Relaxed structures: Sr2PtSn6

Films of Sr2PtSn6 with (0001) faces were cut to different thicknesses. Each has the bulk's composition, and bare surfaces. Indices refer to the conventional cell of the ordered crystal (P-3m1). The in-plane lattice was held at the bulk's, and all atoms relaxed.

Sr2PtSn6 (P-3m1), relaxed in PBEsol:
{"group": "P-3m1", "cell": {"a": 6.722, "c": 6.011}, "sites": [["Pt", "1a", 0, 0, 0], ["Sn", "6i", 0.1732, 0.3463, 0.6912], ["Sr", "2d", "1/3", "2/3", 0.1689]]}

The (0001) surface of Sr2PtSn6 (P-3m1), 6.0 Å film, relaxed in r2SCAN:
9
Lattice="6.8091 0 0 -3.4046 5.8969 0 0 0 16.7135" pbc="T T F"
Sr 3.405 1.966 6.574
Sn 0 2.22 6.814
Sn -1.482 4.787 6.814
Sn 1.482 4.787 6.814
Pt 0 0 8.357
Sn 1.923 1.11 9.9
Sn 4.886 1.11 9.9
Sn 3.405 3.677 9.9
Sr 0 3.931 10.139

The (0001) surface of Sr2PtSn6 (P-3m1), 6.0 Å film, relaxed in PBEsol:
9
Lattice="6.7221 0 0 -3.3611 5.8215 0 0 0 16.7135" pbc="T T F"
Sr 3.361 1.941 6.636
Sn 0 2.176 6.793
Sn -1.476 4.733 6.793
Sn 1.476 4.733 6.793
Pt 0 0 8.357
Sn 1.885 1.088 9.92
Sn 4.837 1.088 9.92
Sn 3.361 3.645 9.92
Sr 0 3.881 10.078

The (0001) surface of Sr2PtSn6 (P-3m1), 12.0 Å film, relaxed in r2SCAN:
18
Lattice="6.8091 0 0 -3.4046 5.8969 0 0 0 22.7245" pbc="T T F"
Sn 0 2.19 6.627
Sn -1.508 4.802 6.627
Sn 1.508 4.802 6.627
Sr 3.405 1.966 7.12
Pt 0 0 8.388
Sr 0 3.931 9.742
Sn 1.768 1.021 10.121
Sn 5.041 1.021 10.121
Sn 3.405 3.856 10.121
Sn 0 2.041 12.603
Sn -1.637 4.876 12.603
Sn 1.637 4.876 12.603
Sr 3.405 1.966 12.982
Pt 0 0 14.336
Sr 0 3.931 15.605
Sn 1.896 1.095 16.098
Sn 4.913 1.095 16.098
Sn 3.405 3.707 16.098

The (0001) surface of Sr2PtSn6 (P-3m1), 12.0 Å film, relaxed in PBEsol:
18
Lattice="6.7221 0 0 -3.3611 5.8215 0 0 0 22.7245" pbc="T T F"
Sn 0 2.122 6.625
Sn -1.523 4.761 6.625
Sn 1.523 4.761 6.625
Sr 3.361 1.941 7.173
Pt 0 0 8.424
Sr 0 3.881 9.699
Sn 1.761 1.017 10.144
Sn 4.961 1.017 10.144
Sn 3.361 3.788 10.144
Sn 0 2.034 12.581
Sn -1.6 4.805 12.581
Sn 1.6 4.805 12.581
Sr 3.361 1.941 13.025
Pt 0 0 14.301
Sr 0 3.881 15.552
Sn 1.838 1.061 16.1
Sn 4.884 1.061 16.1
Sn 3.361 3.7 16.1

The (0001) surface of Sr2PtSn6 (P-3m1), 18.0 Å film, relaxed in r2SCAN:
27
Lattice="6.8091 0 0 -3.4046 5.8969 0 0 0 28.7356" pbc="T T F"
Sn 0 1.684 6.254
Sn -1.946 5.055 6.254
Sn 1.946 5.055 6.254
Sr 3.405 1.966 6.971
Pt 0 0 8.566
Sr 0 3.931 8.927
Sn 1.802 1.04 10.204
Sn 5.007 1.04 10.204
Sn 3.405 3.816 10.204
Sn 0 2.046 12.523
Sn -1.633 4.874 12.523
Sn 1.633 4.874 12.523
Sr 3.405 1.966 13.286
Pt 0 0 14.368
Sr 0 3.931 15.45
Sn 1.772 1.023 16.212
Sn 5.037 1.023 16.212
Sn 3.405 3.851 16.212
Sn 0 2.081 18.532
Sn -1.603 4.857 18.532
Sn 1.603 4.857 18.532
Sr 3.405 1.966 19.809
Pt 0 0 20.17
Sr 0 3.931 21.764
Sn 1.458 0.842 22.482
Sn 5.351 0.842 22.482
Sn 3.405 4.213 22.482

The (0001) surface of Sr2PtSn6 (P-3m1), 18.0 Å film, relaxed in PBEsol:
27
Lattice="6.7221 0 0 -3.3611 5.8215 0 0 0 28.7356" pbc="T T F"
Sn 0 1.73 6.358
Sn -1.863 4.957 6.358
Sn 1.863 4.957 6.358
Sr 3.361 1.941 7.134
Pt 0 0 8.597
Sr 0 3.881 9.125
Sn 1.785 1.031 10.245
Sn 4.937 1.031 10.245
Sn 3.361 3.76 10.245
Sn 0 2.043 12.551
Sn -1.592 4.8 12.551
Sn 1.592 4.8 12.551
Sr 3.361 1.941 13.288
Pt 0 0 14.368
Sr 0 3.881 15.447
Sn 1.769 1.021 16.185
Sn 4.953 1.021 16.185
Sn 3.361 3.779 16.185
Sn 0 2.061 18.49
Sn -1.576 4.791 18.49
Sn 1.576 4.791 18.49
Sr 3.361 1.941 19.611
Pt 0 0 20.139
Sr 0 3.881 21.602
Sn 1.498 0.865 22.377
Sn 5.224 0.865 22.377
Sn 3.361 4.092 22.377
